Relaxed structures: In6PAs4Sb

In In6PAs4Sb, one In atom in 18 (site 4 of 6) was replaced by Mg or Pb. All runs used one cell of 36 atoms, in which the atoms and the lattice relaxed.

In6PAs4Sb (P3m1), relaxed in r2SCAN:
{"group": "P3m1", "cell": {"a": 4.346, "c": 21.373}, "sites": [["As", "1a", 0, 0, 0.5084], ["As", "1a", 0, 0, 0.9938], ["As", "1b", "1/3", "2/3", 0.1583], ["As", "1b", "1/3", "2/3", 0.6729], ["In", "1a", 0, 0, 0.1174], ["In", "1a", 0, 0, 0.6325], ["In", "1b", "1/3", "2/3", 0.2812], ["In", "1b", "1/3", "2/3", 0.7969], ["In", "1c", "2/3", "1/3", 0.4678], ["In", "1c", "2/3", "1/3", 0.9529], ["P", "1c", "2/3", "1/3", 0.8329], ["Sb", "1c", "2/3", "1/3", 0.3351]]}

In6PAs4Sb (P3m1), relaxed in PBEsol:
{"group": "P3m1", "cell": {"a": 4.326, "c": 21.282}, "sites": [["As", "1a", 0, 0, 0.5084], ["As", "1a", 0, 0, 0.9937], ["As", "1b", "1/3", "2/3", 0.1583], ["As", "1b", "1/3", "2/3", 0.673], ["In", "1a", 0, 0, 0.1173], ["In", "1a", 0, 0, 0.6326], ["In", "1b", "1/3", "2/3", 0.2812], ["In", "1b", "1/3", "2/3", 0.7971], ["In", "1c", "2/3", "1/3", 0.4678], ["In", "1c", "2/3", "1/3", 0.9527], ["P", "1c", "2/3", "1/3", 0.8327], ["Sb", "1c", "2/3", "1/3", 0.3353]]}

In6PAs4Sb (P3m1), relaxed in r2SCAN+rVV10:
{"group": "P3m1", "cell": {"a": 4.326, "c": 21.282}, "sites": [["As", "1a", 0, 0, 0.5084], ["As", "1a", 0, 0, 0.9937], ["As", "1b", "1/3", "2/3", 0.1582], ["As", "1b", "1/3", "2/3", 0.6729], ["In", "1a", 0, 0, 0.1173], ["In", "1a", 0, 0, 0.6325], ["In", "1b", "1/3", "2/3", 0.2811], ["In", "1b", "1/3", "2/3", 0.797], ["In", "1c", "2/3", "1/3", 0.4679], ["In", "1c", "2/3", "1/3", 0.9529], ["P", "1c", "2/3", "1/3", 0.8328], ["Sb", "1c", "2/3", "1/3", 0.3353]]}

Mg substituting for In (site 4 of 6) in In6PAs4Sb (P3m1), 1 in 18, spin-polarized, relaxed in r2SCAN:
{"group": "P31m", "cell": {"a": 7.503, "c": 21.354}, "sites": [["As", "3c", 0, 0.3321, 0.3278], ["As", "3c", 0, 0.334, 0.8419], ["As", "3c", 0, 0.6667, 0.0067], ["As", "3c", 0, 0.6707, 0.4926], ["In", "1a", 0, 0, 0.0479], ["In", "2b", "1/3", "2/3", 0.048], ["In", "2b", "1/3", "2/3", 0.5268], ["In", "3c", 0, 0.3304, 0.7189], ["In", "3c", 0, 0.3331, 0.2045], ["In", "3c", 0, 0.6645, 0.3695], ["In", "3c", 0, 0.6671, 0.8831], ["Mg", "1a", 0, 0, 0.5284], ["P", "1a", 0, 0, 0.1676], ["P", "2b", "1/3", "2/3", 0.1677], ["Sb", "1a", 0, 0, 0.6615], ["Sb", "2b", "1/3", "2/3", 0.6625]]}

Mg substituting for In (site 4 of 6) in In6PAs4Sb (P3m1), 1 in 18, spin-polarized, relaxed in PBEsol:
{"group": "P31m", "cell": {"a": 7.484, "c": 21.228}, "sites": [["As", "3c", 0, 0.3301, 0.5072], ["As", "3c", 0, 0.3333, 0.9932], ["As", "3c", 0, 0.6659, 0.158], ["As", "3c", 0, 0.6683, 0.6721], ["In", "1a", 0, 0, 0.9522], ["In", "2b", "1/3", "2/3", 0.4727], ["In", "2b", "1/3", "2/3", 0.9521], ["In", "3c", 0, 0.3327, 0.1171], ["In", "3c", 0, 0.3359, 0.6306], ["In", "3c", 0, 0.6669, 0.796], ["In", "3c", 0, 0.67, 0.2813], ["Mg", "1a", 0, 0, 0.472], ["P", "1a", 0, 0, 0.8322], ["P", "2b", "1/3", "2/3", 0.832], ["Sb", "1a", 0, 0, 0.339], ["Sb", "2b", "1/3", "2/3", 0.3374]]}

Mg substituting for In (site 4 of 6) in In6PAs4Sb (P3m1), 1 in 18, spin-polarized, relaxed in r2SCAN+rVV10:
{"group": "P31m", "cell": {"a": 7.47, "c": 21.261}, "sites": [["As", "3c", 0, 0.332, 0.3278], ["As", "3c", 0, 0.334, 0.8419], ["As", "3c", 0, 0.6667, 0.0066], ["As", "3c", 0, 0.6709, 0.4927], ["In", "1a", 0, 0, 0.0479], ["In", "2b", "1/3", "2/3", 0.048], ["In", "2b", "1/3", "2/3", 0.5268], ["In", "3c", 0, 0.3303, 0.7189], ["In", "3c", 0, 0.3331, 0.2044], ["In", "3c", 0, 0.6645, 0.3695], ["In", "3c", 0, 0.6672, 0.8831], ["Mg", "1a", 0, 0, 0.5284], ["P", "1a", 0, 0, 0.1676], ["P", "2b", "1/3", "2/3", 0.1678], ["Sb", "1a", 0, 0, 0.6612], ["Sb", "2b", "1/3", "2/3", 0.6623]]}

Pb substituting for In (site 4 of 6) in In6PAs4Sb (P3m1), 1 in 18, relaxed in r2SCAN:
{"group": "P31m", "cell": {"a": 7.569, "c": 21.391}, "sites": [["As", "3c", 0, 0.3334, 0.9935], ["As", "3c", 0, 0.3486, 0.51], ["As", "3c", 0, 0.666, 0.1572], ["As", "3c", 0, 0.6684, 0.6738], ["In", "1a", 0, 0, 0.9535], ["In", "2b", "1/3", "2/3", 0.466], ["In", "2b", "1/3", "2/3", 0.9533], ["In", "3c", 0, 0.333, 0.1171], ["In", "3c", 0, 0.3355, 0.6344], ["In", "3c", 0, 0.663, 0.2803], ["In", "3c", 0, 0.6672, 0.798], ["P", "1a", 0, 0, 0.8336], ["P", "2b", "1/3", "2/3", 0.8331], ["Pb", "1a", 0, 0, 0.4677], ["Sb", "1a", 0, 0, 0.3294], ["Sb", "2b", "1/3", "2/3", 0.3339]]}

Pb substituting for In (site 4 of 6) in In6PAs4Sb (P3m1), 1 in 18, relaxed in PBEsol:
{"group": "P31m", "cell": {"a": 7.541, "c": 21.254}, "sites": [["As", "3c", 0, 0.3319, 0.3261], ["As", "3c", 0, 0.3337, 0.843], ["As", "3c", 0, 0.6526, 0.4899], ["As", "3c", 0, 0.6665, 0.0069], ["In", "1a", 0, 0, 0.0468], ["In", "2b", "1/3", "2/3", 0.047], ["In", "2b", "1/3", "2/3", 0.5341], ["In", "3c", 0, 0.3329, 0.2014], ["In", "3c", 0, 0.3367, 0.7198], ["In", "3c", 0, 0.665, 0.365], ["In", "3c", 0, 0.6668, 0.8831], ["P", "1a", 0, 0, 0.167], ["P", "2b", "1/3", "2/3", 0.1674], ["Pb", "1a", 0, 0, 0.5319], ["Sb", "1a", 0, 0, 0.6698], ["Sb", "2b", "1/3", "2/3", 0.6662]]}

Pb substituting for In (site 4 of 6) in In6PAs4Sb (P3m1), 1 in 18, relaxed in r2SCAN+rVV10:
{"group": "P31m", "cell": {"a": 7.535, "c": 21.292}, "sites": [["As", "3c", 0, 0.3316, 0.3262], ["As", "3c", 0, 0.334, 0.8428], ["As", "3c", 0, 0.6513, 0.49], ["As", "3c", 0, 0.6666, 0.0065], ["In", "1a", 0, 0, 0.0465], ["In", "2b", "1/3", "2/3", 0.0467], ["In", "2b", "1/3", "2/3", 0.5342], ["In", "3c", 0, 0.3328, 0.202], ["In", "3c", 0, 0.3368, 0.7198], ["In", "3c", 0, 0.6645, 0.3656], ["In", "3c", 0, 0.667, 0.8828], ["P", "1a", 0, 0, 0.1665], ["P", "2b", "1/3", "2/3", 0.167], ["Pb", "1a", 0, 0, 0.5319], ["Sb", "1a", 0, 0, 0.6701], ["Sb", "2b", "1/3", "2/3", 0.666]]}
